Relaxed structures: Mn2IrCo2PtAl2

In Mn2IrCo2PtAl2, one Ir atom in 4 was replaced by Cu, Zn or Ru. All runs used one cell of 32 atoms, in which the atoms and the lattice relaxed.

Cu substituting for Ir in Mn2IrCo2PtAl2 (P-4m2), 1 in 4, spin-polarized, relaxed in PBEsol:
{"group": "I-4m2", "cell": {"a": 8.291, "c": 11.698}, "sites": [["Al", "8i", 0, 0.2467, 0.8776], ["Al", "8i", 0, 0.2505, 0.3758], ["Co", "2c", 0, 0.5, 0.25], ["Co", "2d", 0, 0.5, 0.75], ["Co", "4e", 0, 0, 0.2507], ["Co", "8g", 0.2487, 0.2487, 0.5], ["Cu", "2a", 0, 0, 0], ["Ir", "2b", 0, 0, 0.5], ["Ir", "4f", 0, 0.5, 0.5004], ["Mn", "8i", 0, 0.245, 0.1199], ["Mn", "8i", 0, 0.2499, 0.623], ["Pt", "8h", 0.2498, 0.2502, 0.25]]}

Zn substituting for Ir in Mn2IrCo2PtAl2 (P-4m2), 1 in 4, spin-polarized, relaxed in PBEsol:
{"group": "I-4m2", "cell": {"a": 8.297, "c": 11.729}, "sites": [["Al", "8i", 0, 0.2502, 0.376], ["Al", "8i", 0, 0.2508, 0.8754], ["Co", "2c", 0, 0.5, 0.25], ["Co", "2d", 0, 0.5, 0.75], ["Co", "4e", 0, 0, 0.2503], ["Co", "8g", 0.2497, 0.2497, 0.5], ["Ir", "2b", 0, 0, 0.5], ["Ir", "4f", 0, 0.5, 0.0001], ["Mn", "8i", 0, 0.2449, 0.1201], ["Mn", "8i", 0, 0.2495, 0.6228], ["Pt", "8h", 0.2494, 0.2506, 0.25], ["Zn", "2a", 0, 0, 0]]}

Ru substituting for Ir in Mn2IrCo2PtAl2 (P-4m2), 1 in 4, spin-polarized, relaxed in PBEsol:
{"group": "I-4m2", "cell": {"a": 8.298, "c": 11.716}, "sites": [["Al", "8i", 0, 0.2498, 0.8759], ["Al", "8i", 0, 0.25, 0.3758], ["Co", "2c", 0, 0.5, 0.25], ["Co", "2d", 0, 0.5, 0.75], ["Co", "4e", 0, 0, 0.2501], ["Co", "8g", 0.25, 0.25, 0.5], ["Ir", "2b", 0, 0, 0.5], ["Ir", "4f", 0, 0.5, 0.0008], ["Mn", "8i", 0, 0.2473, 0.1211], ["Mn", "8i", 0, 0.2501, 0.6227], ["Pt", "8h", 0.2493, 0.2507, 0.25], ["Ru", "2a", 0, 0, 0]]}
